Relaxed structures: C2H6N10O2

In C2H6N10O2, every O atom was replaced by S, Se or Te. Each began in the structure of C2H6N10O2, and the atoms and the lattice relaxed within its symmetry.

C2H6N10O2 (P-1), relaxed in PBEsol+D3 (SIESTA):
{"group": "P-1", "cell": {"a": 4.662, "b": 5.814, "c": 6.638, "alpha": 97.36, "beta": 93.04, "gamma": 110.71}, "sites": [["C", "2i", 0.0799, 0.9155, 0.0121], ["H", "2i", 0.2082, 0.2808, 0.4507], ["H", "2i", 0.4055, 0.7144, 0.5673], ["H", "2i", 0.4917, 0.3563, 0.6728], ["N", "2i", 0.1708, 0.8547, 0.188], ["N", "2i", 0.1754, 0.7949, 0.8528], ["N", "2i", 0.3202, 0.6995, 0.1307], ["N", "2i", 0.3264, 0.659, 0.9297], ["N", "2i", 0.4482, 0.3708, 0.512], ["O", "2i", 0.1465, 0.8046, 0.6565]]}

C2H6N10S2 (P-1), relaxed in PBEsol+D3 (SIESTA):
{"group": "P-1", "cell": {"a": 5.367, "b": 5.842, "c": 6.811, "alpha": 95.1, "beta": 95.47, "gamma": 109.65}, "sites": [["C", "2i", 0.0799, 0.9213, 0.0123], ["H", "2i", 0.2336, 0.3006, 0.4856], ["H", "2i", 0.4491, 0.7295, 0.5548], ["H", "2i", 0.4839, 0.6301, 0.3207], ["N", "2i", 0.1583, 0.8495, 0.1846], ["N", "2i", 0.1788, 0.8213, 0.86], ["N", "2i", 0.302, 0.7076, 0.1331], ["N", "2i", 0.3179, 0.6871, 0.9399], ["N", "2i", 0.4499, 0.3777, 0.5246], ["S", "2i", 0.1586, 0.851, 0.6116]]}
